Ta3VO8 (P2/m)

The starting structure is that of TaO2 (P4_2/mnm), with 1/4 of the Ta replaced by V in one ordered arrangement.

PBE: plane-wave DFT (VASP), gave the structure
CHGNet 0.3.0: machine-learned potential, relaxed for itself
r2SCAN: meta-GGA DFT (VASP), relaxed for itself
LDA: plane-wave DFT (Quantum ESPRESSO), at the PBE geometry

Computing times, on virtual CPUs of a shared server
Method | k-points | One run
PBE (VASP) | 6×10×3 | not given
LDA (Quantum ESPRESSO) | 6×10×3 | 2.6 min on 16 CPUs
r2SCAN (VASP) | 6×10×3 | not given
HSEsol (VASP) | 4×6×2 | not given
CHGNet 0.3.0 | n/a | under 1 s on 1 CPU
One run is the wall time to compute the 12-atom cell from scratch, at fixed geometry with those k-points, plus any analysis of its bands, orbitals and charges, which differs between methods.

The density of states is a broadened average over interpolated bands, and can be 20% or more from the value at the Fermi level itself. The spins were started parallel, and another order may lie lower.

{"space_group": "P2/m (No. 10)", "abc_angstrom": [4.834, 3, 9.709], "angles": [90, 90.19, 90], "sites": [["O", "2n", 0.7096, 0.5, 0.1019], ["O", "2m", 0.2064, 0, 0.1479], ["O", "2n", 0.2978, 0.5, 0.399], ["O", "2m", 0.2032, 0, 0.6499], ["V", "1g", 0.5, 0, 0.5], ["Ta", "2n", 0.0121, 0.5, 0.2626], ["Ta", "1d", 0.5, 0, 0]]}

At 0 K, CHGNet 0.3.0 finds no imaginary vibration in a supercell of 48 atoms.

Property | Method and value
Formation energy (eV/atom) | PBE gives −2.608
Spin moment per atom (μB) | PBE gives 0.22, r2SCAN gives 0.28, LDA gives 0.21
Volume per atom (Å³) | PBE gives 11.73, CHGNet 0.3.0 gives 12.20
Bulk modulus (GPa) | CHGNet 0.3.0 gives 141
Density of states within 0.4 eV of E_F (states/eV per atom) | PBE gives 0.43, r2SCAN gives 0.33, LDA gives 0.48

It has no band gap in PBE, and the states at the Fermi level are mainly Ta d and V d.